Hf2NbS5Te (P3m1)

This crystal was modelled from Hf2TaS5Te (P3m1; itself made from HfS2 by substitution) by replacing Ta by Nb.

The geometry is from r2SCAN+rVV10 (our DFT code, 500 eV cutoff) under symmetry constraints. Single-point runs followed with the hybrid HSE06 (VASP). Values from rVV10 (our DFT code) follow a separate relaxation.

Computing times, on virtual CPUs of a shared Intel Xeon server
Method | k-points | One run
r2SCAN+rVV10 (our DFT code) | 10×10×2 | 2 min on 1 CPU
rVV10 (our DFT code) | 10×10×2 | 79 s on 1 CPU
r2SCAN (our DFT code) | 10×10×2 | 62 s on 1 CPU
HSE06 (VASP) | 10×10×2 | not given
PBEsol+DMFT (w2dynamics) | 10×10×2 | not given
One run is the wall time to compute the 9-atom cell from scratch, at fixed geometry with those k-points, plus any analysis of its bands, orbitals and charges, which differs between methods. HSE06 (VASP) takes its exact exchange from every second k-point along each axis. DMFT's k-points and times are for primitive cells, which can have fewer atoms, and one run covers its bands and all the iterations of its loop.

The formation energy's elemental references include the S8 molecule. HSE06 tends to make a metal's bands too wide and its moments too large, so a GGA is often nearer to measurement. The density of states is a broadened average over interpolated bands, and can be 20% or more from the value at the Fermi level itself.

The crystal is trigonal (P3m1). Its primitive cell in fractional coordinates:
a, b, c = 3.589, 3.589, 18.183 Å; α, β, γ = 90°, 90°, 120°
S 0.6667 0.3333 0.2496
S 0.3333 0.6667 0.0883
S 0.6667 0.3333 0.5738
S 0.3333 0.6667 0.4099
S 0.6667 0.3333 0.9302
Te 0.3333 0.6667 0.759
Hf 0 0 0.3295
Hf 0 0 0.6502
Nb 0 0 0.0094

At 0 K, rVV10 finds no imaginary vibration at the zone centre.

Formation energy (eV/atom): r2SCAN+rVV10 gives −1.472, rVV10 gives −1.312
Volume per atom (Å³): r2SCAN+rVV10 gives 22.54, rVV10 gives 22.98
Bulk modulus (GPa): r2SCAN+rVV10 gives 37, rVV10 gives 38
Density of states at E_F (states/eV per atom): r2SCAN+rVV10 gives 0.37, HSE06 gives 0.25, rVV10 gives 0.41
Shear modulus (GPa): r2SCAN+rVV10 gives 25, rVV10 gives 23
Highest phonon at Γ (cm⁻¹): rVV10 gives 338

It has no band gap in r2SCAN+rVV10. It has none in HSE06 either. Dynamical mean-field theory (PBEsol+DMFT in w2dynamics; U = 3 eV and J = 0.48 eV on Nb d; a static U of 3 eV on S p and 2 eV on Te p) describes the paramagnet at 600 K. Such results depend on U and J, and some true Mott insulators stay metals. The paramagnet is a Fermi liquid. It has a mass enhancement of 1.2 and no large unscreened d moment.